Relaxed structures: In3Ga3Sb2As4

Films of In3Ga3Sb2As4 with (010) faces were cut to different thicknesses. Each has the bulk's composition, and bare surfaces. Indices refer to the conventional cell of the ordered crystal (Cm). On the hexagonal axes of the simpler crystal in which As and Sb aren't told apart, (010) is of the type {11-20}. The in-plane lattice was held at the bulk's, and all atoms relaxed.

In3Ga3Sb2As4 (Cm), relaxed in r2SCAN:
{"group": "Cm", "cell": {"a": 7.397, "b": 12.814, "c": 7.423, "beta": 109.42}, "sites": [["As", "4b", 0.0373, 0.3321, 0.111], ["As", "4b", 0.0466, 0.1689, 0.6417], ["Ga", "2a", 0.1554, 0.5, 0.0095], ["Ga", "4b", 0.1721, 0.1753, 0.9949], ["In", "2a", 0.1539, 0, 0.5112], ["In", "4b", 0.1716, 0.325, 0.492], ["Sb", "2a", 0.0383, 0, 0.1129], ["Sb", "2a", 0.0471, 0.5, 0.637]]}

The (010) surface of In3Ga3Sb2As4 (Cm), 6.4 Å film, relaxed in r2SCAN:
12
Lattice="7.4231 -0.0011 0 -2.4583 6.9765 0 0 0 17.4785" pbc="T T F"
As 1.165 4.255 6.285
As 6.323 0.929 6.474
In 1.485 6.809 6.843
Ga -0.983 3.333 6.984
Ga 7.097 0.244 8.739
Sb 2.21 0.944 8.739
In 2.134 3.719 8.739
Sb 4.836 4.548 8.739
Ga -0.983 3.333 10.494
In 1.485 6.809 10.636
As 6.323 0.929 11.005
As 1.165 4.255 11.193

The (010) surface of In3Ga3Sb2As4 (Cm), 6.4 Å film, relaxed in PBEsol:
12
Lattice="7.3983 -0.0009 0 -2.4499 6.9496 0 0 0 17.4785" pbc="T T F"
As 1.169 4.234 6.285
As 6.316 0.92 6.47
In 1.491 6.778 6.867
Ga -0.979 3.322 7.007
Ga 7.05 0.256 8.739
Sb 2.192 0.938 8.739
In 2.107 3.712 8.739
Sb 4.808 4.54 8.739
Ga -0.979 3.322 10.471
In 1.491 6.778 10.611
As 6.316 0.92 11.008
As 1.169 4.234 11.193

The (010) surface of In3Ga3Sb2As4 (Cm), 12.8 Å film, relaxed in r2SCAN:
24
Lattice="7.4231 -0.0011 0 -2.4583 6.9765 0 0 0 23.8658" pbc="T T F"
As 1.178 4.229 6.158
As 6.379 0.889 6.539
In 1.555 6.727 6.898
Ga -0.894 3.295 7.056
In 2.276 3.627 8.506
Ga 7.219 0.159 8.75
Sb 2.309 0.886 8.765
Sb 4.932 4.474 8.81
As 1.084 4.362 10.774
As 6.208 0.967 10.901
In 3.708 0.012 11.046
Ga 6.185 3.502 11.004
In 2.479 3.5 12.819
Ga 7.414 0.014 12.861
As 4.979 4.455 12.965
As 2.313 0.874 13.091
Sb 6.162 0.985 15.056
Ga 5.99 3.647 15.115
Sb 1.08 4.374 15.101
In 3.505 0.139 15.359
Ga -2.124 6.784 16.809
In 2.784 3.239 16.968
As 5.15 4.377 17.327
As 2.407 0.741 17.708

The (010) surface of In3Ga3Sb2As4 (Cm), 12.8 Å film, relaxed in PBEsol:
24
Lattice="7.3983 -0.0009 0 -2.4499 6.9496 0 0 0 23.8658" pbc="T T F"
As 1.175 4.214 6.158
As 6.363 0.884 6.549
In 1.557 6.694 6.943
Ga -0.887 3.286 7.091
In 2.268 3.613 8.498
Ga 7.185 0.164 8.761
Sb 2.298 0.881 8.795
Sb 4.911 4.463 8.833
As 1.082 4.345 10.76
As 6.184 0.964 10.903
Ga 6.165 3.487 11.01
In 3.698 0.01 11.066
In 2.474 3.485 12.799
Ga 7.39 0.012 12.855
As 4.959 4.439 12.962
As 2.307 0.87 13.106
Sb 6.136 0.988 15.033
Ga 5.96 3.639 15.104
Sb 1.073 4.356 15.071
In 3.493 0.138 15.368
Ga -2.112 6.761 16.774
In 2.782 3.219 16.922
As 5.138 4.358 17.317
As 2.4 0.739 17.708

The (010) surface of In3Ga3Sb2As4 (Cm), 19.2 Å film, relaxed in r2SCAN:
36
Lattice="7.4231 -0.0011 0 -2.4583 6.9765 0 0 0 30.253" pbc="T T F"
As 1.197 4.197 6.155
As 6.407 0.868 6.553
In 1.581 6.7 6.858
Ga -0.876 3.276 7.07
In 2.295 3.613 8.512
Sb 2.326 0.868 8.697
Ga 7.24 0.14 8.771
Sb 4.953 4.454 8.835
As 1.108 4.343 10.781
As 6.234 0.946 10.927
Ga -1.214 3.484 11.032
In 1.278 6.972 10.956
In 2.498 3.497 12.84
Ga 0.009 0.001 12.908
As 2.32 0.875 12.96
As 5.002 4.437 13.003
In 3.558 0.123 15.127
Sb 6.224 0.941 15.127
Ga 6.056 3.606 15.127
Sb 1.136 4.355 15.127
Ga 0.009 0.001 17.345
As 2.32 0.875 17.294
As 5.002 4.437 17.25
In 2.498 3.497 17.413
Ga -1.214 3.484 19.221
As 6.234 0.946 19.326
In 1.278 6.972 19.297
As 1.108 4.343 19.472
Sb 4.953 4.454 21.418
Ga 7.24 0.14 21.482
Sb 2.326 0.868 21.556
In 2.295 3.613 21.741
Ga -0.876 3.276 23.183
In 1.581 6.7 23.395
As 6.407 0.868 23.7
As 1.197 4.197 24.098

The (010) surface of In3Ga3Sb2As4 (Cm), 19.2 Å film, relaxed in PBEsol:
36
Lattice="7.3983 -0.0009 0 -2.4499 6.9496 0 0 0 30.253" pbc="T T F"
As 1.196 4.178 6.17
As 6.395 0.862 6.577
In 1.586 6.666 6.906
Ga -0.87 3.267 7.116
In 2.285 3.602 8.523
Sb 2.315 0.865 8.725
Ga 7.206 0.145 8.798
Sb 4.932 4.443 8.87
As 1.104 4.326 10.786
As 6.211 0.944 10.945
In 1.277 6.945 10.971
Ga -1.213 3.468 11.051
In 2.489 3.485 12.842
Ga -2.442 6.947 12.918
As 2.313 0.872 12.969
As 4.982 4.42 13.013
In 3.552 0.123 15.127
Sb 6.207 0.939 15.127
Ga 6.032 3.593 15.127
Sb 1.133 4.336 15.127
As 4.982 4.42 17.24
As 2.313 0.872 17.284
Ga -2.442 6.947 17.335
In 2.489 3.485 17.411
Ga -1.213 3.468 19.202
As 6.211 0.944 19.308
In 1.277 6.945 19.282
As 1.104 4.326 19.467
Sb 4.932 4.443 21.383
Ga 7.206 0.145 21.455
Sb 2.315 0.865 21.528
In 2.285 3.602 21.73
Ga -0.87 3.267 23.137
In 1.586 6.666 23.347
As 6.395 0.862 23.676
As 1.196 4.178 24.083
